Relaxed structures: MoW3Te8

Biaxial strain was applied to MoW3Te8 in the (010) plane. Positive strain is tensile. Indices refer to the conventional cell of the ordered crystal (Imm2). On the hexagonal axes of the simpler crystal in which W and Mo aren't told apart, (010) is of the type {0001}. The atoms and the rest of the lattice relaxed, so that the only stress is the imposed one.

MoW3Te8 (Imm2), -2% biaxial strain in the (010) plane, relaxed in r2SCAN+rVV10 (VASP):
{"group": "Imm2", "cell": {"a": 3.475, "b": 28.754, "c": 6.019}, "sites": [["Mo", "2b", 0, 0.5, 0.3324], ["Te", "4d", 0, 0.0636, 0.6671], ["Te", "4d", 0, 0.1864, 0.3334], ["Te", "4d", 0, 0.3136, 0.3334], ["Te", "4d", 0, 0.4366, 0.666], ["W", "2a", 0, 0, 0.3342], ["W", "4d", 0, 0.25, 0.6668]]}

MoW3Te8 (Imm2), -2% biaxial strain in the (010) plane, relaxed in rev-vdW-DF2 (VASP):
{"group": "Imm2", "cell": {"a": 3.465, "b": 28.479, "c": 6.002}, "sites": [["Mo", "2b", 0, 0.5, 0.3326], ["Te", "4d", 0, 0.0649, 0.6673], ["Te", "4d", 0, 0.185, 0.3334], ["Te", "4d", 0, 0.315, 0.3334], ["Te", "4d", 0, 0.4352, 0.6658], ["W", "2a", 0, 0, 0.334], ["W", "4d", 0, 0.25, 0.6667]]}

MoW3Te8 (Imm2), -1% biaxial strain in the (010) plane, relaxed in r2SCAN+rVV10 (VASP):
{"group": "Imm2", "cell": {"a": 3.511, "b": 28.604, "c": 6.081}, "sites": [["Mo", "2b", 0, 0.5, 0.6676], ["Te", "4d", 0, 0.0634, 0.333], ["Te", "4d", 0, 0.1866, 0.6666], ["Te", "4d", 0, 0.3134, 0.6666], ["Te", "4d", 0, 0.4367, 0.3338], ["W", "2a", 0, 0, 0.6658], ["W", "4d", 0, 0.25, 0.3333]]}

MoW3Te8 (Imm2), -1% biaxial strain in the (010) plane, relaxed in rev-vdW-DF2 (VASP):
{"group": "Imm2", "cell": {"a": 3.501, "b": 28.333, "c": 6.063}, "sites": [["Mo", "2b", 0, 0.5, 0.3326], ["Te", "4d", 0, 0.0647, 0.6673], ["Te", "4d", 0, 0.1852, 0.3334], ["Te", "4d", 0, 0.3148, 0.3333], ["Te", "4d", 0, 0.4354, 0.666], ["W", "2a", 0, 0, 0.3341], ["W", "4d", 0, 0.25, 0.6667]]}

MoW3Te8 (Imm2), +1% biaxial strain in the (010) plane, relaxed in r2SCAN+rVV10 (VASP):
{"group": "Imm2", "cell": {"a": 3.582, "b": 28.311, "c": 6.204}, "sites": [["Mo", "2b", 0, 0.5, 0.6676], ["Te", "4d", 0, 0.0631, 0.3332], ["Te", "4d", 0, 0.1869, 0.6666], ["Te", "4d", 0, 0.3131, 0.6666], ["Te", "4d", 0, 0.437, 0.3335], ["W", "2a", 0, 0, 0.6657], ["W", "4d", 0, 0.25, 0.3333]]}

MoW3Te8 (Imm2), +1% biaxial strain in the (010) plane, relaxed in rev-vdW-DF2 (VASP):
{"group": "Imm2", "cell": {"a": 3.571, "b": 28.047, "c": 6.186}, "sites": [["Mo", "2b", 0, 0.5, 0.3327], ["Te", "4d", 0, 0.0644, 0.6672], ["Te", "4d", 0, 0.1855, 0.3333], ["Te", "4d", 0, 0.3145, 0.3332], ["Te", "4d", 0, 0.4357, 0.6663], ["W", "2a", 0, 0, 0.3342], ["W", "4d", 0, 0.25, 0.6666]]}

MoW3Te8 (Imm2), +2% biaxial strain in the (010) plane, relaxed in r2SCAN+rVV10 (VASP):
{"group": "Imm2", "cell": {"a": 3.617, "b": 28.17, "c": 6.265}, "sites": [["Mo", "2b", 0, 0.5, 0.3322], ["Te", "4d", 0, 0.063, 0.6664], ["Te", "4d", 0, 0.187, 0.3336], ["Te", "4d", 0, 0.313, 0.3335], ["Te", "4d", 0, 0.4372, 0.6664], ["W", "2a", 0, 0, 0.3341], ["W", "4d", 0, 0.25, 0.6669]]}

MoW3Te8 (Imm2), +2% biaxial strain in the (010) plane, relaxed in rev-vdW-DF2 (VASP):
{"group": "Imm2", "cell": {"a": 3.607, "b": 27.906, "c": 6.247}, "sites": [["Mo", "2b", 0, 0.5, 0.3325], ["Te", "4d", 0, 0.0643, 0.6669], ["Te", "4d", 0, 0.1857, 0.3335], ["Te", "4d", 0, 0.3143, 0.3334], ["Te", "4d", 0, 0.4358, 0.6662], ["W", "2a", 0, 0, 0.334], ["W", "4d", 0, 0.25, 0.6668]]}

MoW3Te8 (Imm2), +2% biaxial strain in the (010) plane, other dimensions held, relaxed in r2SCAN+rVV10 (VASP):
{"group": "Imm2", "cell": {"a": 3.617, "b": 28.454, "c": 6.265}, "sites": [["Mo", "2b", 0, 0.5, 0.3321], ["Te", "4d", 0, 0.0625, 0.6665], ["Te", "4d", 0, 0.1876, 0.3333], ["Te", "4d", 0, 0.3124, 0.3336], ["Te", "4d", 0, 0.4378, 0.6665], ["W", "2a", 0, 0, 0.3345], ["W", "4d", 0, 0.25, 0.6667]]}

MoW3Te8 (Imm2), +2% biaxial strain in the (010) plane, other dimensions held, relaxed in rev-vdW-DF2 (VASP):
{"group": "Imm2", "cell": {"a": 3.607, "b": 28.189, "c": 6.247}, "sites": [["Mo", "2b", 0, 0.5, 0.3323], ["Te", "4d", 0, 0.0637, 0.6667], ["Te", "4d", 0, 0.1863, 0.3336], ["Te", "4d", 0, 0.3137, 0.3336], ["Te", "4d", 0, 0.4364, 0.6661], ["W", "2a", 0, 0, 0.3339], ["W", "4d", 0, 0.25, 0.667]]}
